Crystal record: GdNiGa4Ge2 (R-3m)

GdNiGa4Ge2 was built from GdNiAl4Ge2 (R-3m) by replacing Al by Ga.

We optimised the atoms and lattice with plane-wave PBEsol in VASP, keeping the symmetry. For comparison we relaxed it with the machine-learned potential MACE-MPA-0.

Computing times, on virtual CPUs of a shared Intel Xeon server
Method | k-points | One run
PBEsol (VASP) | 11×11×11 | not given
r2SCAN (VASP) | 11×11×11 | not given
MACE-MPA-0 | n/a | under 1 s on 1 CPU
PBEsol+DMFT (w2dynamics) | 10×10×10 | 12 min on 8 CPUs
One run is the wall time to compute the 8-atom cell from scratch, at fixed geometry with those k-points, plus any analysis of its bands, orbitals and charges, which differs between methods. DMFT's k-points and times are for primitive cells, which can have fewer atoms, and one run covers its bands and all the iterations of its loop.

PBEsol: Without U the 4f levels lie too near the Fermi level. The density of states is a broadened average over interpolated bands, and can be 20% or more from the value at the Fermi level itself. The spins were started parallel, and another order may lie lower.

The crystal is trigonal, R-3m (No. 166, hexagonal axes), with a = 4.066 Å, c = 30.708 Å. Its sites are Ga 6c (0, 0, 0.1880), 6c (0, 0, 0.4215); Ni 3b (0, 0, 1/2); Ge 6c (0, 0, 0.2772); Gd 3a (0, 0, 0).

Formation energy (eV/atom): PBEsol gives −0.418, MACE-MPA-0 gives −0.371
Spin moment per atom (μB): PBEsol gives 0.87
Volume per atom (Å³): PBEsol gives 18.32, MACE-MPA-0 gives 19.18
Bulk modulus (GPa): MACE-MPA-0 gives 68
Density of states at E_F (states/eV per atom): PBEsol gives 0.22

It has no band gap in PBEsol. Dynamical mean-field theory (PBEsol+DMFT in w2dynamics; U = 8.5 eV and J = 0.93 eV on Ni d; no 4f states) describes the paramagnet at 600 K. Such results depend on U and J. The paramagnet is a Fermi liquid. It has a mass enhancement of 1.0 and no large unscreened d moment.

At 0 K, MACE-MPA-0 finds no imaginary vibration in a supercell of 32 atoms.